Relaxed structures: CdZnSSe

Films of CdZnSSe with (11-20) faces were cut to different thicknesses. Each has the bulk's composition, and bare surfaces. Indices refer to the conventional cell of the ordered crystal (R3m). The in-plane lattice was held at the bulk's, and all atoms relaxed.

The (11-20) surface of CdZnSSe (R3m), 6.0 Å film, relaxed in PBEsol:
12
Lattice="7.098 0 0 -2.2718 6.5738 0 0 0 17.0159" pbc="T T F"
Se 5.79 0.717 6.184
S 1.294 4.228 6.534
Cd -0.903 3.165 6.777
Zn 1.446 6.445 7.01
Cd 6.959 0.179 8.508
S 2.329 0.974 8.508
Zn 2.211 3.392 8.508
Se 4.548 4.145 8.508
Zn 1.446 6.445 10.006
Cd -0.903 3.165 10.239
S 1.294 4.228 10.482
Se 5.79 0.717 10.832

The (11-20) surface of CdZnSSe (R3m), 8.0 Å film, relaxed in PBEsol:
16
Lattice="7.098 0 0 -2.2718 6.5738 0 0 0 19.0239" pbc="T T F"
Se 5.741 0.748 6.041
S 1.29 4.217 6.623
Cd -0.89 3.105 6.925
Zn 1.517 6.435 7.097
Cd -0.011 0.104 8.184
S 2.371 0.941 8.538
Zn 2.274 3.336 8.496
Se 4.599 4.122 8.647
Se 5.735 0.835 10.377
Zn 3.41 0.049 10.527
S 1.235 4.228 10.486
Cd -1.147 3.391 10.84
Zn 2.653 3.149 11.926
Cd -2.026 6.391 12.099
S 2.426 0.93 12.401
Se 4.605 4.035 12.983

The (11-20) surface of CdZnSSe (R3m), 10.0 Å film, relaxed in PBEsol:
20
Lattice="7.098 0 0 -2.2718 6.5738 0 0 0 21.0318" pbc="T T F"
Se 5.77 0.682 6.084
S 1.324 4.212 6.636
Cd -0.841 3.078 6.789
Zn 1.516 6.428 7.132
Cd -0.027 0.117 8.298
Se 4.595 4.108 8.444
Zn 2.277 3.338 8.546
S 2.378 0.938 8.591
Zn 3.429 0.035 10.516
Se 5.78 0.788 10.516
Cd -1.11 3.398 10.516
S 1.283 4.213 10.516
S 2.378 0.938 12.441
Zn 2.277 3.338 12.486
Se 4.595 4.108 12.588
Cd -0.027 0.117 12.734
Zn 1.516 6.428 13.899
Cd -0.841 3.078 14.242
S 1.324 4.212 14.396
Se 5.77 0.682 14.948

The (11-20) surface of CdZnSSe (R3m), 12.0 Å film, relaxed in PBEsol:
24
Lattice="7.098 0 0 -2.2718 6.5738 0 0 0 23.0398" pbc="T T F"
Se 5.747 0.7 6.019
S 1.322 4.2 6.692
Cd -0.851 3.061 6.844
Zn 1.541 6.427 7.147
Cd 0.023 0.088 8.163
Se 4.611 4.105 8.519
S 2.39 0.924 8.607
Zn 2.293 3.322 8.586
Se 5.768 0.796 10.338
Zn 3.446 0.023 10.561
Cd -1.104 3.379 10.62
S 1.289 4.202 10.57
Cd 0.032 0.092 12.42
S 2.425 0.915 12.47
Zn 2.31 3.31 12.479
Se 4.632 4.083 12.702
S 1.254 4.21 14.433
Zn 3.429 0.035 14.454
Se 5.747 0.818 14.521
Cd -1.113 3.375 14.877
Zn 2.677 3.14 15.892
Cd -1.987 6.347 16.196
S 2.458 0.913 16.347
Se 4.611 3.987 17.021
